Hexagonal La3CoAl3Sn2 from first principles

The starting structure is a calculated one from the Alexandria database (agm002328287).

We optimised the atoms and lattice with plane-wave r2SCAN in our DFT code, keeping the symmetry. We then ran the hybrid HSE06 (our DFT code) on the result. For comparison we relaxed it with PBEsol (our DFT code) and the machine-learned potential MACE-MPA-0.

Computing times, on virtual CPUs of a shared AMD EPYC server
Method | k-points | One run
r2SCAN (our DFT code) | 5×5×7 | 48 s on 1 CPU
r2SCAN (VASP) | 5×5×7 | not given
PBEsol (our DFT code) | 5×5×7 | 30 s on 1 CPU
r2SCAN (our DFT code, second run) | 5×5×7 | 42 s on 1 CPU
HSE06 (our DFT code) | 5×5×7 | 60 s on 6 CPUs
HSE12s (our DFT code) | 5×5×7 | 60 s on 6 CPUs
MACE-MPA-0 | n/a | under 1 s on 1 CPU
One run is the wall time to compute the 9-atom cell from scratch, at fixed geometry with those k-points, plus any analysis of its bands, orbitals and charges, which differs between methods.

The properties listed below are for a state with no moment on Co. HSE06 tends to make a metal's bands too wide and its moments too large, so a GGA is often nearer to measurement. The density of states is a broadened average over interpolated bands, and can be 20% or more from the value at the Fermi level itself.

{"space_group": "P-62m (No. 189)", "abc_angstrom": [7.499, 7.499, 4.503], "angles": [90, 90, 120], "sites": [["Al", "3g", 0, 0.2108, 0.5], ["Co", "1a", 0, 0, 0], ["Sn", "2d", 0.3333, 0.6667, 0.5], ["La", "3f", 0, 0.6185, 0]]}

At 0 K, PBEsol finds no imaginary vibration at the zone centre.

Property | Method and value
Formation energy (eV/atom) | r2SCAN gives −0.594, PBEsol gives −0.587, MACE-MPA-0 gives −0.584
Volume per atom (Å³) | r2SCAN gives 24.36, PBEsol gives 23.46, MACE-MPA-0 gives 24.25
Bulk modulus (GPa) | PBEsol gives 72, MACE-MPA-0 gives 59
Density of states at E_F (states/eV per atom) | r2SCAN gives 0.47, HSE06 gives 0.25, PBEsol gives 0.51
Shear modulus (GPa) | PBEsol gives 44, MACE-MPA-0 gives 33
Debye temperature from elasticity (K) | PBEsol gives 307, MACE-MPA-0 gives 268
Highest phonon at Γ (cm⁻¹) | PBEsol gives 302, MACE-MPA-0 gives 291

It has no band gap in r2SCAN, and the states at the Fermi level are mainly La d and Co d. It has none in HSE06 or HSE12s either.